Relaxed structures: ZnSnO3

In ZnSnO3, one Zn atom in 8 was replaced by B or Bi. All runs used one cell of 40 atoms, in which the atoms and the lattice relaxed.

ZnSnO3 (R3c), relaxed in r2SCAN+rVV10:
{"group": "R3c", "cell": {"a": 5.26, "c": 13.964}, "sites": [["O", "18b", 0.0358, 0.3575, 0.2869], ["Sn", "6a", 0, 0, 0.2177], ["Zn", "6a", 0, 0, 0.4997]]}

B substituting for Zn in ZnSnO3 (R3c), 1 in 8, relaxed in r2SCAN:
{"group": "R3", "cell": {"a": 10.47, "c": 14.26}, "sites": [["B", "3a", 0, 0, 0.0407], ["O", "9b", 0.0002, 0.6548, 0.8787], ["O", "9b", 0.0158, 0.1764, 0.2147], ["O", "9b", 0.0207, 0.3452, 0.7101], ["O", "9b", 0.0252, 0.8339, 0.7108], ["O", "9b", 0.1355, 0.1339, 0.042], ["O", "9b", 0.1596, 0.1524, 0.3814], ["O", "9b", 0.1604, 0.4804, 0.2145], ["O", "9b", 0.1645, 0.0148, 0.8653], ["Sn", "3a", 0, 0, 0.2879], ["Sn", "3a", 0, 0, 0.7792], ["Sn", "9b", 0.0036, 0.5007, 0.7855], ["Sn", "9b", 0.1687, 0.3411, 0.6135], ["Zn", "3a", 0, 0, 0.5047], ["Zn", "9b", 0.0034, 0.4976, 0.5025], ["Zn", "9b", 0.1662, 0.3356, 0.3351]]}

B substituting for Zn in ZnSnO3 (R3c), 1 in 8, relaxed in PBEsol:
{"group": "R3", "cell": {"a": 10.485, "c": 14.249}, "sites": [["B", "3a", 0, 0, 0.0407], ["O", "9b", 0.0019, 0.6551, 0.8795], ["O", "9b", 0.0152, 0.1774, 0.2151], ["O", "9b", 0.0205, 0.3436, 0.7106], ["O", "9b", 0.0249, 0.8322, 0.7115], ["O", "9b", 0.1357, 0.1337, 0.0421], ["O", "9b", 0.1581, 0.1525, 0.3822], ["O", "9b", 0.162, 0.4806, 0.2152], ["O", "9b", 0.1635, 0.0135, 0.8656], ["Sn", "3a", 0, 0, 0.2872], ["Sn", "3a", 0, 0, 0.7786], ["Sn", "9b", 0.0037, 0.5008, 0.7849], ["Sn", "9b", 0.1686, 0.3409, 0.6128], ["Zn", "3a", 0, 0, 0.5032], ["Zn", "9b", 0.0036, 0.4977, 0.5012], ["Zn", "9b", 0.1662, 0.3355, 0.3341]]}

B substituting for Zn in ZnSnO3 (R3c), 1 in 8, relaxed in r2SCAN+rVV10:
{"group": "R3", "cell": {"a": 10.451, "c": 14.195}, "sites": [["B", "3a", 0, 0, 0.0404], ["O", "9b", 0.0008, 0.6548, 0.8791], ["O", "9b", 0.0157, 0.1766, 0.2148], ["O", "9b", 0.021, 0.3451, 0.7103], ["O", "9b", 0.0251, 0.8334, 0.7111], ["O", "9b", 0.1358, 0.134, 0.0418], ["O", "9b", 0.1591, 0.1525, 0.3818], ["O", "9b", 0.1607, 0.4803, 0.2148], ["O", "9b", 0.164, 0.0145, 0.8655], ["Sn", "3a", 0, 0, 0.2877], ["Sn", "3a", 0, 0, 0.7787], ["Sn", "9b", 0.0037, 0.501, 0.7852], ["Sn", "9b", 0.169, 0.3412, 0.6133], ["Zn", "3a", 0, 0, 0.5043], ["Zn", "9b", 0.0035, 0.4974, 0.502], ["Zn", "9b", 0.1659, 0.3356, 0.3348]]}

B substituting for Zn in ZnSnO3 (R3c), 1 in 8, relaxed in HSE06:
{"group": "R3", "cell": {"a": 10.461, "c": 14.274}, "sites": [["B", "3a", 0, 0, 0.0415], ["O", "9b", 0.0125, 0.6781, 0.2114], ["O", "9b", 0.0165, 0.1762, 0.2148], ["O", "9b", 0.0214, 0.3459, 0.7101], ["O", "9b", 0.0257, 0.8351, 0.7102], ["O", "9b", 0.1351, 0.134, 0.0426], ["O", "9b", 0.1594, 0.4798, 0.2139], ["O", "9b", 0.1608, 0.1517, 0.3809], ["O", "9b", 0.165, 0.0156, 0.8654], ["Sn", "3a", 0, 0, 0.288], ["Sn", "3a", 0, 0, 0.7798], ["Sn", "9b", 0.0039, 0.5005, 0.7857], ["Sn", "9b", 0.1683, 0.3407, 0.6135], ["Zn", "3a", 0, 0, 0.5048], ["Zn", "9b", 0.0034, 0.4977, 0.5028], ["Zn", "9b", 0.1662, 0.3353, 0.3354]]}

Bi substituting for Zn in ZnSnO3 (R3c), 1 in 8, relaxed in r2SCAN:
{"group": "R3", "cell": {"a": 10.734, "c": 14.074}, "sites": [["Bi", "3a", 0, 0, 0.0175], ["O", "9b", 0.0112, 0.3363, 0.7084], ["O", "9b", 0.012, 0.1696, 0.1992], ["O", "9b", 0.0172, 0.8432, 0.7165], ["O", "9b", 0.0264, 0.6815, 0.2154], ["O", "9b", 0.1331, 0.6796, 0.7137], ["O", "9b", 0.1512, 0.1465, 0.3762], ["O", "9b", 0.1556, 0.0068, 0.8844], ["O", "9b", 0.1653, 0.4871, 0.2114], ["Sn", "3a", 0, 0, 0.278], ["Sn", "3a", 0, 0, 0.7851], ["Sn", "9b", 0.0112, 0.5039, 0.2829], ["Sn", "9b", 0.1681, 0.3421, 0.1161], ["Zn", "3a", 0, 0, 0.494], ["Zn", "9b", 0.0023, 0.5091, 0.504], ["Zn", "9b", 0.1612, 0.8268, 0.3383]]}

Bi substituting for Zn in ZnSnO3 (R3c), 1 in 8, relaxed in PBEsol:
{"group": "R3", "cell": {"a": 10.751, "c": 14.052}, "sites": [["Bi", "3a", 0, 0, 0.0185], ["O", "9b", 0.0095, 0.334, 0.7084], ["O", "9b", 0.0107, 0.1693, 0.1981], ["O", "9b", 0.0178, 0.8422, 0.7178], ["O", "9b", 0.0271, 0.683, 0.2163], ["O", "9b", 0.1335, 0.6804, 0.7142], ["O", "9b", 0.1501, 0.1468, 0.3765], ["O", "9b", 0.1547, 0.005, 0.8853], ["O", "9b", 0.1673, 0.4876, 0.2123], ["Sn", "3a", 0, 0, 0.2771], ["Sn", "3a", 0, 0, 0.7852], ["Sn", "9b", 0.0109, 0.5032, 0.2823], ["Sn", "9b", 0.1676, 0.3424, 0.1153], ["Zn", "3a", 0, 0, 0.493], ["Zn", "9b", 0.0027, 0.5102, 0.5031], ["Zn", "9b", 0.1604, 0.8254, 0.3372]]}

Bi substituting for Zn in ZnSnO3 (R3c), 1 in 8, relaxed in r2SCAN+rVV10:
{"group": "R3", "cell": {"a": 10.717, "c": 14.0}, "sites": [["Bi", "3a", 0, 0, 0.0192], ["O", "9b", 0.011, 0.3359, 0.7085], ["O", "9b", 0.0118, 0.1693, 0.1987], ["O", "9b", 0.0177, 0.8432, 0.7169], ["O", "9b", 0.0266, 0.6819, 0.2154], ["O", "9b", 0.1326, 0.6794, 0.7133], ["O", "9b", 0.1507, 0.1467, 0.3763], ["O", "9b", 0.1554, 0.0065, 0.8848], ["O", "9b", 0.1659, 0.4869, 0.2119], ["Sn", "3a", 0, 0, 0.2778], ["Sn", "3a", 0, 0, 0.7853], ["Sn", "9b", 0.0109, 0.5037, 0.2825], ["Sn", "9b", 0.1681, 0.3424, 0.1156], ["Zn", "3a", 0, 0, 0.4943], ["Zn", "9b", 0.0027, 0.5093, 0.504], ["Zn", "9b", 0.1613, 0.8263, 0.3379]]}

Bi substituting for Zn in ZnSnO3 (R3c), 1 in 8, relaxed in HSE06:
{"group": "R3", "cell": {"a": 10.72, "c": 14.096}, "sites": [["Bi", "3a", 0, 0, 0.0154], ["O", "9b", 0.0123, 0.3375, 0.7084], ["O", "9b", 0.0129, 0.1699, 0.1998], ["O", "9b", 0.0176, 0.844, 0.7164], ["O", "9b", 0.0267, 0.6808, 0.2152], ["O", "9b", 0.1333, 0.6792, 0.7136], ["O", "9b", 0.1519, 0.1457, 0.3761], ["O", "9b", 0.1557, 0.0079, 0.8845], ["O", "9b", 0.1637, 0.4864, 0.2109], ["Sn", "3a", 0, 0, 0.2781], ["Sn", "3a", 0, 0, 0.7849], ["Sn", "9b", 0.0112, 0.5041, 0.2833], ["Sn", "9b", 0.1679, 0.3417, 0.1164], ["Zn", "3a", 0, 0, 0.4938], ["Zn", "9b", 0.0019, 0.5087, 0.504], ["Zn", "9b", 0.1611, 0.8273, 0.3385]]}
